Relaxed structures: CdSe

Films of CdSe were cut with (001), (100), (110) or (101) faces. Each has the bulk's composition, and bare surfaces. The in-plane lattice was held at the bulk's, and all atoms relaxed.

The (100) surface of CdSe (P42/mnm), 11.1 Å film, relaxed in HSE06:
12
Lattice="7.476 0 0 0 4.3656 0 0 0 21.4771" pbc="T T F"
Se 1.423 0 6.352
Cd 6.473 0 7.11
Cd 2.277 2.183 7.523
Se 5.081 2.183 7.503
Se 2.263 2.183 10.241
Cd 4.949 2.183 10.196
Se 6.001 0 11.236
Cd 1.211 0 11.281
Se 1.343 0 13.974
Cd 6.015 0 13.954
Cd 2.735 2.183 14.367
Se 5.161 2.183 15.125

The (100) surface of CdSe (P42/mnm), 11.1 Å film, relaxed in PBEsol:
12
Lattice="7.4044 0 0 0 4.3219 0 0 0 21.4771" pbc="T T F"
Se 1.411 0 6.409
Cd 6.414 0 7.198
Se 5.002 2.161 7.503
Cd 2.222 2.161 7.608
Cd 4.93 2.161 10.166
Se 2.272 2.161 10.284
Se 5.975 0 11.193
Cd 1.228 0 11.311
Cd 5.925 0 13.869
Se 1.3 0 13.974
Cd 2.712 2.161 14.279
Se 5.113 2.161 15.068

The (100) surface of CdSe (P42/mnm), 11.1 Å film, relaxed in r2SCAN:
12
Lattice="7.4482 0 0 0 4.3728 0 0 0 21.4771" pbc="T T F"
Se 1.429 0 6.393
Cd 6.461 0 7.177
Se 5.055 2.186 7.486
Cd 2.258 2.186 7.568
Cd 4.93 2.186 10.172
Se 2.251 2.186 10.279
Se 5.975 0 11.198
Cd 1.206 0 11.305
Cd 5.982 0 13.909
Se 1.331 0 13.991
Cd 2.736 2.186 14.3
Se 5.153 2.186 15.085

The (110) surface of CdSe (P42/mnm), 7.9 Å film, relaxed in HSE06:
12
Lattice="4.3656 0 0 0 10.5727 0 0 0 18.2357" pbc="T T F"
Se 0 3.064 6.311
Se 0 7.509 6.311
Cd 2.183 2.069 7.249
Cd 2.183 8.503 7.249
Cd 0 5.286 7.725
Se 2.183 0 8.882
Se 2.183 5.286 9.353
Cd 0 0 10.511
Cd 2.183 3.217 10.986
Cd 2.183 7.356 10.986
Se 0 2.222 11.924
Se 0 8.35 11.924

The (110) surface of CdSe (P42/mnm), 7.9 Å film, relaxed in PBEsol:
12
Lattice="4.3219 0 0 0 10.4714 0 0 0 18.2357" pbc="T T F"
Se 0 3.005 6.33
Se 0 7.467 6.33
Cd 2.161 2.069 7.344
Cd 2.161 8.402 7.344
Cd 0 5.236 7.688
Se 2.161 0 8.946
Se 2.161 5.236 9.29
Cd 0 0 10.548
Cd 2.161 3.166 10.892
Cd 2.161 7.305 10.892
Se 0 2.231 11.905
Se 0 8.24 11.905

The (110) surface of CdSe (P42/mnm), 7.9 Å film, relaxed in r2SCAN:
12
Lattice="4.3728 0 0 0 10.5334 0 0 0 18.2357" pbc="T T F"
Se 0 3.014 6.32
Se 0 7.519 6.32
Cd 2.186 2.073 7.31
Cd 2.186 8.46 7.31
Cd 0 5.267 7.678
Se 2.186 0 8.939
Se 2.186 5.267 9.297
Cd 0 0 10.557
Cd 2.186 3.193 10.926
Cd 2.186 7.34 10.926
Se 0 2.252 11.916
Se 0 8.281 11.916

The (101) surface of CdSe (P42/mnm), 11.2 Å film, relaxed in HSE06:
24
Lattice="7.476 0 0 0 8.6574 0 0 0 21.8293" pbc="T T F"
Se 5.051 0.985 6.169
Se 6.163 5.313 6.169
Cd 2.711 0.923 7.169
Cd 1.027 5.251 7.169
Cd 5.353 3.246 7.54
Cd 5.861 7.575 7.54
Se 2.597 3.445 8.069
Se 1.141 7.773 8.069
Se 6.274 3.005 10.045
Se 4.94 7.333 10.045
Cd 1.473 3.191 10.47
Cd 2.265 7.519 10.47
Cd 5.211 0.995 11.36
Cd 6.003 5.324 11.36
Se 2.536 1.181 11.785
Se 1.202 5.51 11.785
Se 6.335 0.741 13.76
Se 4.879 5.07 13.76
Cd 1.615 0.94 14.289
Cd 2.123 5.269 14.289
Cd 6.449 3.263 14.66
Cd 4.765 7.592 14.66
Se 1.313 3.201 15.661
Se 2.425 7.53 15.661

The (101) surface of CdSe (P42/mnm), 11.2 Å film, relaxed in PBEsol:
24
Lattice="7.4044 0 0 0 8.5734 0 0 0 21.8293" pbc="T T F"
Se 4.998 0.97 6.184
Se 6.108 5.256 6.184
Cd 2.709 0.867 7.264
Cd 0.994 5.154 7.264
Cd 5.315 3.205 7.558
Cd 5.792 7.492 7.558
Se 2.609 3.392 8.123
Se 1.093 7.678 8.123
Se 6.242 2.968 10.03
Se 4.864 7.255 10.03
Cd 1.482 3.17 10.498
Cd 2.22 7.457 10.498
Cd 5.185 0.975 11.331
Cd 5.922 5.262 11.331
Se 2.54 1.177 11.799
Se 1.162 5.464 11.799
Se 6.311 0.754 13.706
Se 4.795 5.041 13.706
Cd 1.613 0.94 14.271
Cd 2.089 5.227 14.271
Cd 6.411 3.278 14.565
Cd 4.696 7.565 14.565
Se 1.296 3.176 15.646
Se 2.406 7.463 15.646

The (101) surface of CdSe (P42/mnm), 11.2 Å film, relaxed in r2SCAN:
24
Lattice="7.4482 0 0 0 8.637 0 0 0 21.8293" pbc="T T F"
Se 5.023 0.982 6.142
Se 6.149 5.3 6.142
Cd 2.716 0.925 7.223
Cd 1.008 5.244 7.223
Cd 5.352 3.234 7.518
Cd 5.82 7.552 7.518
Se 2.618 3.463 8.104
Se 1.106 7.781 8.104
Se 6.277 2.976 10.016
Se 4.895 7.295 10.016
Cd 1.491 3.206 10.499
Cd 2.233 7.524 10.499
Cd 5.215 0.97 11.331
Cd 5.957 5.289 11.331
Se 2.553 1.2 11.814
Se 1.171 5.518 11.814
Se 6.342 0.713 13.725
Se 4.83 5.032 13.725
Cd 1.628 0.942 14.311
Cd 2.096 5.261 14.311
Cd 6.44 3.251 14.606
Cd 4.732 7.57 14.606
Se 1.299 3.195 15.687
Se 2.425 7.513 15.687
